Relaxed structures: SrCa3Rh

One point defect at a time was put into SrCa3Rh: Ca vacancy (10-fold site); Rh vacancy. The perfect cell has 30 atoms. Its lattice was held, and the atoms relaxed.

SrCa3Rh (P-1), relaxed in PBEsol:
{"group": "P-1", "cell": {"a": 6.734, "b": 7.694, "c": 7.795, "alpha": 64.63, "beta": 78.79, "gamma": 70.06}, "sites": [["Ca", "1a", 0, 0, 0], ["Ca", "1c", 0, 0.5, 0], ["Ca", "2i", 0.0344, 0.264, 0.488], ["Ca", "2i", 0.4485, 0.7231, 0.8093], ["Rh", "2i", 0.2111, 0.5908, 0.2215], ["Sr", "2i", 0.4789, 0.2568, 0.7104]]}

A neutral Rh vacancy in SrCa3Rh (P-1), 30-atom cell, relaxed in r2SCAN:
29
Lattice="-5.2957 2.9933 7.1314 5.7809 -4.2951 7.2165 9.5532 7.3204 0.001" pbc="T T T"
Ca 0.026 0.033 0.032
Ca 4.826 2.686 1.301
Sr 6.129 6.321 2.104
Ca 8.618 3.399 3.485
Ca 1.596 3.252 3.607
Ca 9.444 6.896 3.704
Sr 5.218 3.873 5.219
Sr 12.057 4.004 5.171
Rh 0.865 5.33 5.601
Rh 7.779 5.327 5.587
Rh 5.128 -1.974 5.663
Ca 3.594 0.369 5.824
Ca 6.287 7.687 5.798
Ca 8.539 3.108 7.133
Ca 2.928 6.656 7.128
Ca 0.226 -0.623 7.179
Ca 7.059 -0.596 7.169
Ca 1.553 3.009 7.192
Ca 3.734 -1.671 8.588
Ca 6.427 5.616 8.576
Rh 2.233 0.689 8.738
Rh 4.938 8.007 8.684
Sr 4.824 2.038 9.19
Sr -1.999 2.055 9.2
Ca 0.623 -0.943 10.666
Ca 1.389 2.617 10.834
Ca 8.298 2.573 10.883
Sr 3.973 -0.251 12.315
Ca 5.301 3.432 12.694

A neutral Rh vacancy in SrCa3Rh (P-1), 30-atom cell, relaxed in PBEsol:
29
Lattice="-5.2192 3.0007 7.0319 5.6325 -4.2216 7.0323 9.3512 7.2415 -0.006" pbc="T T T"
Ca 0.013 0.024 0.029
Ca 4.727 2.652 1.26
Sr 6.032 6.206 2.095
Ca 8.391 3.363 3.399
Ca 1.52 3.232 3.545
Ca 9.264 6.849 3.619
Sr 11.724 4.027 5.022
Sr 5.042 3.867 5.133
Rh 7.565 5.3 5.428
Rh 4.982 -1.916 5.494
Rh 0.8 5.313 5.463
Ca 3.488 0.411 5.702
Ca 6.121 7.656 5.688
Ca 0.184 -0.575 7.037
Ca 6.888 -0.561 7.008
Ca 8.339 3.104 6.978
Ca 2.836 6.616 7.008
Ca 1.491 3.014 7.064
Ca 3.615 -1.65 8.412
Ca 6.261 5.573 8.419
Rh 2.17 0.711 8.611
Rh 4.822 7.951 8.576
Sr 4.741 2.019 9.017
Sr -1.946 2.062 9.046
Ca 0.521 -0.879 10.459
Ca 8.115 2.593 10.642
Ca 1.346 2.667 10.634
Sr 3.781 -0.159 12.047
Ca 5.139 3.488 12.427
